Tetragonal CdBe2HgTe4 from first principles

CdBe2HgTe4 was derived from CdHg3Te4 (I-42m; itself made from HgTe by substitution) by replacing 66.7% of the Hg by Be in an ordered pattern.

Method
The geometry is from r2SCAN (VASP, 450 eV cutoff) under symmetry constraints. Values from the hybrid HSE06 (VASP) and PBEsol (VASP) follow a separate relaxation.

Computing times, on virtual CPUs of a shared Intel Xeon server
Method | k-points | One run
r2SCAN (VASP) | 5×5×5 | 3.5 min on 1 CPU
PBEsol (VASP) | 5×5×5 | 1.7 min on 1 CPU
HSE06 (VASP) | 3×3×3 | 2.6 min on 16 CPUs
One run is the wall time to compute the 8-atom cell from scratch, at fixed geometry with those k-points, plus any analysis of its bands, orbitals and charges, which differs between methods. Semilocal runs correct the energies, forces and stresses of HSE06 (VASP) for a coarse k-mesh, and a single run's time leaves them out.

Spin-orbit coupling is left out of the properties listed below, though the crystal holds Hg and Te. The HSE06 k-mesh is coarse, which can put its gap about 0.1 eV off.

Properties
Property | r2SCAN | HSE06 | PBEsol
Band gap (eV) | 1.24 | 1.67 | 0.89
Formation energy (eV/atom) | −0.364 | −0.399 | −0.251
Volume per atom (Å³) | 28.55 | 28.30 | 27.76
Bulk modulus (GPa) | 49 | n/a | 50
Harmonic-mean electron mass (m_e) | 0.275 | 0.265 | 0.263
Harmonic-mean hole mass (m_e) | 0.24 | 0.24 | 0.20

In r2SCAN the gap is indirect; the valence edge is mainly Te p; the conduction edge is mainly Hg s and Te p. VdW-DF2 in the program VASP disagrees on the harmonic-mean electron mass, giving 0.073 m_e.

Stability
At 0 K, PBEsol finds no imaginary vibration at the zone centre. Its r2SCAN energy of mixing from CdHg3Te4 and CdBe3Te4 in the I-42m structure is +31 meV/atom.

Structure
The crystal is tetragonal (I-42m). Its primitive cell in extended XYZ format, in Å:
8
Lattice="-3.0132 3.0132 6.2891 3.0132 -3.0132 6.2891 3.0132 3.0132 -6.2891" pbc="T T T"
Cd 0 0 6.289
Te 1.501 -1.501 4.458
Te -1.501 1.501 4.458
Te 1.501 1.501 8.12
Te 1.512 1.512 1.831
Hg 0 0 0
Be 0 3.013 3.145
Be 3.013 0 3.145